Relaxed structures: ZrTiN2

Films of ZrTiN2 with (010) faces were cut to different thicknesses. Each has the bulk's composition, and bare surfaces. The in-plane lattice was held at the bulk's, and all atoms relaxed.

The (010) surface of ZrTiN2 (Pmmn), 4.4 Å film, relaxed in PBEsol (Quantum ESPRESSO):
8
Lattice="6.2057 0 0 0 3.0972 0 0 0 15.2077" pbc="T T F"
Zr 5.412 0 6.521
N 0.847 1.549 6.527
N 3.798 1.549 6.48
Ti 2.347 0 6.666
Ti 3.859 1.549 8.541
N 2.407 0 8.728
N 5.359 0 8.681
Zr 0.794 1.549 8.687

The (010) surface of ZrTiN2 (Pmmn), 6.6 Å film, relaxed in PBEsol (Quantum ESPRESSO):
12
Lattice="6.2057 0 0 0 3.0972 0 0 0 17.4154" pbc="T T F"
N 0.842 1.549 6.413
N 3.803 1.549 6.477
Zr 5.412 0 6.578
Ti 2.341 0 6.708
N 2.402 0 8.708
N 5.354 0 8.708
Zr 0.799 1.549 8.708
Ti 3.85 1.549 8.708
Ti 2.341 0 10.707
Zr 5.412 0 10.837
N 3.803 1.549 10.938
N 0.842 1.549 11.003

The (010) surface of ZrTiN2 (Pmmn), 8.8 Å film, relaxed in PBEsol (Quantum ESPRESSO):
16
Lattice="6.2057 0 0 0 3.0972 0 0 0 19.623" pbc="T T F"
N 0.843 1.549 6.447
N 3.801 1.549 6.522
Zr 5.415 0 6.553
Ti 2.327 0 6.716
N 5.354 0 8.646
N 2.412 0 8.733
Zr 0.814 1.549 8.734
Ti 3.836 1.549 8.747
Ti 2.37 0 10.876
Zr 5.392 0 10.889
N 3.794 1.549 10.89
N 0.852 1.549 10.977
Ti 3.879 1.549 12.907
N 2.405 0 13.101
Zr 0.791 1.549 13.07
N 5.363 0 13.176
